Relaxed structures: Nb3Au

In Nb3Au, one Nb atom in 24 was replaced by As, Y or Lu. All runs used one cell of 32 atoms, in which the atoms and the lattice relaxed.

Nb3Au (Pm-3n), relaxed in HISS:
{"group": "Pm-3n", "cell": {"a": 5.201}, "sites": [["Au", "2a", 0, 0, 0], ["Nb", "6c", 0, 0.5, 0.25]]}

As substituting for Nb in Nb3Au (Pm-3n), 1 in 24, relaxed in r2SCAN:
{"group": "I-4m2", "cell": {"a": 10.446, "c": 10.407}, "sites": [["As", "2d", 0, 0.5, 0.75], ["Au", "8i", 0, 0.2392, 0.875], ["Au", "8i", 0, 0.2464, 0.373], ["Nb", "2a", 0, 0, 0], ["Nb", "2b", 0, 0, 0.5], ["Nb", "2c", 0, 0.5, 0.25], ["Nb", "4e", 0, 0, 0.2536], ["Nb", "4f", 0, 0.5, 0.5015], ["Nb", "16j", 0.1247, 0.2556, 0.1233], ["Nb", "16j", 0.1254, 0.2527, 0.6257]]}

As substituting for Nb in Nb3Au (Pm-3n), 1 in 24, relaxed in PBEsol:
{"group": "I-4m2", "cell": {"a": 10.363, "c": 10.317}, "sites": [["As", "2d", 0, 0.5, 0.75], ["Au", "8i", 0, 0.2419, 0.8746], ["Au", "8i", 0, 0.2478, 0.3737], ["Nb", "2a", 0, 0, 0], ["Nb", "2b", 0, 0, 0.5], ["Nb", "2c", 0, 0.5, 0.25], ["Nb", "4e", 0, 0, 0.2529], ["Nb", "4f", 0, 0.5, 0.5013], ["Nb", "16j", 0.1249, 0.2542, 0.1235], ["Nb", "16j", 0.1255, 0.2513, 0.6256]]}

As substituting for Nb in Nb3Au (Pm-3n), 1 in 24, relaxed in HISS:
{"group": "I-4m2", "cell": {"a": 10.397, "c": 10.373}, "sites": [["As", "2d", 0, 0.5, 0.75], ["Au", "8i", 0, 0.2367, 0.8751], ["Au", "8i", 0, 0.2443, 0.3722], ["Nb", "2a", 0, 0, 0], ["Nb", "2b", 0, 0, 0.5], ["Nb", "2c", 0, 0.5, 0.25], ["Nb", "4e", 0, 0, 0.2547], ["Nb", "4f", 0, 0.5, 0.5041], ["Nb", "16j", 0.1231, 0.2578, 0.1225], ["Nb", "16j", 0.1259, 0.2549, 0.626]]}

As substituting for Nb in Nb3Au (Pm-3n), 1 in 24, relaxed in HSE06:
{"group": "I-4m2", "cell": {"a": 10.409, "c": 10.374}, "sites": [["As", "2d", 0, 0.5, 0.75], ["Au", "8i", 0, 0.2364, 0.8751], ["Au", "8i", 0, 0.2432, 0.3727], ["Nb", "2a", 0, 0, 0], ["Nb", "2b", 0, 0, 0.5], ["Nb", "2c", 0, 0.5, 0.25], ["Nb", "4e", 0, 0, 0.2546], ["Nb", "4f", 0, 0.5, 0.502], ["Nb", "16j", 0.1238, 0.2581, 0.1232], ["Nb", "16j", 0.1254, 0.2553, 0.6255]]}

Y substituting for Nb in Nb3Au (Pm-3n), 1 in 24, relaxed in r2SCAN:
{"group": "I-4m2", "cell": {"a": 10.474, "c": 10.519}, "sites": [["Au", "8i", 0, 0.2484, 0.8738], ["Au", "8i", 0, 0.25, 0.3703], ["Nb", "2a", 0, 0, 0], ["Nb", "2b", 0, 0, 0.5], ["Nb", "2c", 0, 0.5, 0.25], ["Nb", "4e", 0, 0, 0.2472], ["Nb", "4f", 0, 0.5, 0.014], ["Nb", "16j", 0.1243, 0.2497, 0.1231], ["Nb", "16j", 0.1256, 0.2451, 0.6187], ["Y", "2d", 0, 0.5, 0.75]]}

Y substituting for Nb in Nb3Au (Pm-3n), 1 in 24, relaxed in PBEsol:
{"group": "I-4m2", "cell": {"a": 10.393, "c": 10.417}, "sites": [["Au", "8i", 0, 0.2482, 0.8743], ["Au", "8i", 0, 0.2499, 0.3713], ["Nb", "2a", 0, 0, 0], ["Nb", "2b", 0, 0, 0.5], ["Nb", "2c", 0, 0.5, 0.25], ["Nb", "4e", 0, 0, 0.248], ["Nb", "4f", 0, 0.5, 0.0123], ["Nb", "16j", 0.1245, 0.2501, 0.1235], ["Nb", "16j", 0.1256, 0.2456, 0.6197], ["Y", "2d", 0, 0.5, 0.75]]}

Y substituting for Nb in Nb3Au (Pm-3n), 1 in 24, relaxed in HISS:
{"group": "I-4m2", "cell": {"a": 10.433, "c": 10.495}, "sites": [["Au", "8i", 0, 0.2475, 0.8733], ["Au", "8i", 0, 0.2494, 0.3695], ["Nb", "2a", 0, 0, 0], ["Nb", "2b", 0, 0, 0.5], ["Nb", "2c", 0, 0.5, 0.25], ["Nb", "4e", 0, 0, 0.2441], ["Nb", "4f", 0, 0.5, 0.0168], ["Nb", "16j", 0.1239, 0.2501, 0.1225], ["Nb", "16j", 0.1254, 0.2451, 0.618], ["Y", "2d", 0, 0.5, 0.75]]}

Y substituting for Nb in Nb3Au (Pm-3n), 1 in 24, relaxed in HSE06:
{"group": "I-4m2", "cell": {"a": 10.434, "c": 10.507}, "sites": [["Au", "8i", 0, 0.2479, 0.8734], ["Au", "8i", 0, 0.2502, 0.3683], ["Nb", "2a", 0, 0, 0], ["Nb", "2b", 0, 0, 0.5], ["Nb", "2c", 0, 0.5, 0.25], ["Nb", "4e", 0, 0, 0.2447], ["Nb", "4f", 0, 0.5, 0.0158], ["Nb", "16j", 0.1239, 0.2498, 0.1224], ["Nb", "16j", 0.1252, 0.2447, 0.6163], ["Y", "2d", 0, 0.5, 0.75]]}

Lu substituting for Nb in Nb3Au (Pm-3n), 1 in 24, relaxed in r2SCAN:
{"group": "I-4m2", "cell": {"a": 10.459, "c": 10.5}, "sites": [["Au", "8i", 0, 0.2498, 0.3711], ["Au", "8i", 0, 0.2503, 0.873], ["Lu", "2d", 0, 0.5, 0.75], ["Nb", "2a", 0, 0, 0], ["Nb", "2b", 0, 0, 0.5], ["Nb", "2c", 0, 0.5, 0.25], ["Nb", "4e", 0, 0, 0.2476], ["Nb", "4f", 0, 0.5, 0.013], ["Nb", "16j", 0.1246, 0.2494, 0.1231], ["Nb", "16j", 0.1252, 0.2465, 0.6203]]}

Lu substituting for Nb in Nb3Au (Pm-3n), 1 in 24, relaxed in PBEsol:
{"group": "I-4m2", "cell": {"a": 10.379, "c": 10.405}, "sites": [["Au", "8i", 0, 0.2497, 0.3719], ["Au", "8i", 0, 0.2498, 0.8736], ["Lu", "2d", 0, 0.5, 0.75], ["Nb", "2a", 0, 0, 0], ["Nb", "2b", 0, 0, 0.5], ["Nb", "2c", 0, 0.5, 0.25], ["Nb", "4e", 0, 0, 0.2482], ["Nb", "4f", 0, 0.5, 0.0115], ["Nb", "16j", 0.1247, 0.2498, 0.1235], ["Nb", "16j", 0.1253, 0.2468, 0.621]]}

Lu substituting for Nb in Nb3Au (Pm-3n), 1 in 24, relaxed in HISS:
{"group": "I-4m2", "cell": {"a": 10.421, "c": 10.483}, "sites": [["Au", "8i", 0, 0.2489, 0.8725], ["Au", "8i", 0, 0.2492, 0.3705], ["Lu", "2d", 0, 0.5, 0.75], ["Nb", "2a", 0, 0, 0], ["Nb", "2b", 0, 0, 0.5], ["Nb", "2c", 0, 0.5, 0.25], ["Nb", "4e", 0, 0, 0.2449], ["Nb", "4f", 0, 0.5, 0.0164], ["Nb", "16j", 0.1239, 0.2497, 0.1225], ["Nb", "16j", 0.1251, 0.2462, 0.6197]]}

Lu substituting for Nb in Nb3Au (Pm-3n), 1 in 24, relaxed in HSE06:
{"group": "I-4m2", "cell": {"a": 10.427, "c": 10.49}, "sites": [["Au", "8i", 0, 0.2495, 0.8727], ["Au", "8i", 0, 0.2498, 0.3703], ["Lu", "2d", 0, 0.5, 0.75], ["Nb", "2a", 0, 0, 0], ["Nb", "2b", 0, 0, 0.5], ["Nb", "2c", 0, 0.5, 0.25], ["Nb", "4e", 0, 0, 0.246], ["Nb", "4f", 0, 0.5, 0.0155], ["Nb", "16j", 0.124, 0.2495, 0.1225], ["Nb", "16j", 0.1252, 0.2458, 0.6193]]}
